Crystal record: Cs2NaMnH6 (P-3m1)

The starting structure is a calculated one, made by putting other elements into a structure from the Materials Project or the Crystallography Open Database and relaxing it with the learned potential PET-OMat.

Method
The geometry is from HSE06 (our DFT code, 420 eV cutoff) under symmetry constraints. Single-point runs followed with LDA+SOC (VASP). Values from r2SCAN (our DFT code) follow a separate relaxation.

Computing times, on virtual CPUs of a shared AMD EPYC server
Method | k-points | One run
HSE06 (our DFT code) | 5×5×4 | 66 s on 2 CPUs
HSE06 (VASP) | 3×3×3 | not given
r2SCAN (our DFT code) | 5×5×4 | 51 s on 1 CPU
LDA+SOC (VASP) | 5×5×4 | not given
r2SCAN+rVV10 (our DFT code) | 5×5×4 | 32 s on 1 CPU
MS0 (VASP) | 5×5×4 | not given
sX-LDA (VASP) | 3×3×3 | not given
PBEsol+DMFT (w2dynamics) | 6×6×6 | not given
One run is the wall time to compute the 10-atom cell from scratch, at fixed geometry with those k-points, plus any analysis of its bands, orbitals and charges, which differs between methods. Semilocal runs correct the energies, forces and stresses of HSE06 (VASP) for a coarse k-mesh, and a single run's time leaves them out. DMFT's k-points and times are for primitive cells, which can have fewer atoms, and one run covers its bands and all the iterations of its loop.

The formation energy's elemental references include antiferromagnetic fcc Mn. Bulk Cs2NaMnH6 was computed with parallel spins. At its relaxed geometry under PBEsol, the lower of two antiparallel starts ends within 15 meV per magnetic atom, so the true order is left open. A review of the runs doubts the band gap from HSE06 (our DFT code) and sX-LDA (VASP), as the k-points may have missed a band edge, or a crossing of bands.

Structure
data_Cs2NaMnH6
_symmetry_space_group_name_H-M 'P-3m1'
_symmetry_Int_Tables_number 164
_cell_length_a 6.313
_cell_length_b 6.313
_cell_length_c 5.591
_cell_angle_alpha 90
_cell_angle_beta 90
_cell_angle_gamma 120
loop_
_atom_site_label
_atom_site_fract_x
_atom_site_fract_y
_atom_site_fract_z
H1 0.2513 0.1256 0.3254
Na1 0 0 0
Mn1 0 0 0.5
Cs1 0.3333 0.6667 0.3015

Properties
Property | Method and value
Band gap (eV) | HSE06 gives 2.54, r2SCAN gives 0.73, LDA+SOC gives 0.00
Formation energy (eV/atom) | HSE06 gives −0.149, r2SCAN gives −0.234
Spin moment per atom (μB) | HSE06 gives 0.20, r2SCAN gives 0.20, LDA+SOC gives 0.20
Volume per atom (Å³) | HSE06 gives 19.30, r2SCAN gives 18.94
Harmonic-mean electron mass (m_e) | r2SCAN gives 1.472

r2SCAN-L in the program VASP has no result, as it failed a test of convergence. Dynamical mean-field theory (PBEsol+DMFT in w2dynamics; U = 6 eV and J = 0.76 eV on Mn d) describes the paramagnet at 600 K. Such results depend on U and J, and a gap is typically 0.6 eV off. The paramagnet is an insulator, whose states are 95% Mn d just below the gap and 66% just above. It has a gap of about 0.9 eV and unscreened d moments of up to 2.3 μB.

Stability
At 0 K, PBEsol in our DFT code finds no imaginary vibration at the zone centre.